Relaxed structures: SnS2

Films of SnS2 with (110) faces were cut to different thicknesses. Each has the bulk's composition, and bare surfaces. The in-plane lattice was held at the bulk's, and all atoms relaxed.

The (110) surface of SnS2 (Pa-3), 4.5 Å film, relaxed in PBE (VASP):
12
Lattice="6.3918 0 0 0 9.0393 0 0 0 17.0417" pbc="T T F"
S 2.533 4.426 6.498
S 5.781 6.006 6.729
S 0.299 1.438 6.991
S 3.731 2.868 7.123
Sn 0.119 3.821 7.409
Sn 3.518 6.57 7.817
Sn 0.322 0.21 9.225
Sn 3.315 2.959 9.633
S 0.535 3.912 9.918
S 3.494 5.341 10.051
S 2.585 0.773 10.313
S 5.729 2.353 10.543

The (110) surface of SnS2 (Pa-3), 6.8 Å film, relaxed in PBE (VASP):
18
Lattice="6.3918 0 0 0 9.0393 0 0 0 19.3014" pbc="T T F"
S 0.067 2.783 6.196
Sn 0.261 0.332 7.027
S 3.496 3.71 7.418
S 2.343 5.381 7.509
Sn 6.203 4.424 7.956
S 5.408 6.728 8.157
S 2.553 0.101 8.281
S 5.507 0.939 9.281
Sn 3.196 2.26 9.651
Sn 3.196 6.78 9.651
S 0.884 3.581 10.02
S 3.839 4.419 11.021
S 0.984 6.832 11.145
Sn 0.188 0.096 11.346
S 4.049 8.178 11.792
S 2.895 0.809 11.884
Sn 6.131 4.188 12.275
S 6.325 1.737 13.105

The (110) surface of SnS2 (Pa-3), 9.0 Å film, relaxed in PBE (VASP):
24
Lattice="6.3918 0 0 0 9.0393 0 0 0 21.561" pbc="T T F"
S 6.391 1.878 6.186
S 3.74 3.649 7.119
S 2.653 5.346 7.18
Sn 0.082 4.305 7.338
S 5.486 7.021 7.741
Sn 0.176 0.202 7.871
S 2.593 0.109 8.326
Sn 3.239 2.474 9.504
Sn 3.439 6.778 9.522
S 0.938 3.553 9.629
S 5.361 0.883 9.886
S 4.252 4.545 10.688
S 1.056 6.754 10.873
S 2.165 1.377 11.675
S 4.134 7.747 11.932
Sn 0.244 4.521 12.039
Sn 0.044 8.825 12.057
S 5.789 2.151 13.235
Sn 3.372 2.058 13.69
S 2.29 4.278 13.82
Sn 3.278 6.994 14.223
S 5.849 5.953 14.381
S 0.544 7.65 14.442
S 3.195 0.382 15.375
